LaLuSc2O6 (Pm)

This crystal was derived from LaYO3 (P2/m; itself made from La2O3 by substitution) by replacing 50% of the La by Lu in an ordered pattern, then replacing Y by Sc.

VASP relaxed the cell in r2SCAN, with PBE PAW potentials (O, Sc_sv, La, Lu), a 520 eV cutoff, Gaussian smearing of 0.02 eV. That geometry also served for mBJ (VASP). A copy was also relaxed with PBEsol (VASP) and the machine-learned potential SevenNet-0+D3(BJ).

Computing times, on virtual CPUs of a shared server
Method | k-points | One run
r2SCAN (VASP) | 4×7×4 | not given
r2SCAN (GPAW) | 4×7×4 | 16 min on 8 CPUs
PBEsol (VASP) | 4×7×4 | not given
mBJ (VASP) | 4×7×4 | not given
SevenNet-0+D3(BJ) | n/a | under 1 s on 1 CPU
One run is the wall time to compute the 10-atom cell from scratch, at fixed geometry with those k-points, plus any analysis of its bands, orbitals and charges, which differs between methods.

A machine-learned potential finds that this structure, once disturbed, distorts and gains at least 37 meV per atom.

The crystal is monoclinic (Pm). Its primitive cell in extended XYZ format, in Å:
10
Lattice="0 5.8057 -0.0857 -3.5714 0 0 0 -0.0162 6.2769" pbc="T T T"
O -1.786 3.682 5.233
O 0 2.116 4.199
O 0 0.02 6.074
O 0 4.092 1.94
O -1.786 2.08 0.929
O -1.786 0.038 3.49
Sc -1.786 1.47 5.152
Sc -1.786 4.115 0.882
Lu 0 4.381 4.207
La 0 1.141 2.074

La has 8 O at 2.32 to 2.95 Å; Lu has 7 O at 2.18 to 2.44 Å.

At 0 K, SevenNet-0+D3(BJ) finds it unstable against strain.

Property | r2SCAN | mBJ | PBEsol | SevenNet-0+D3(BJ)
Band gap (eV) | 3.73 | 4.51 | 3.29 | n/a
Formation energy (eV/atom) | −3.723 | n/a | −3.501 | −3.569
Volume per atom (Å³) | 13.01 | n/a | 12.73 | 12.78
Harmonic-mean electron mass (m_e) | 1.396 | n/a | 1.330 | n/a

In r2SCAN the gap is indirect; the valence edge is mainly O p; the conduction edge is mainly Sc d and La d.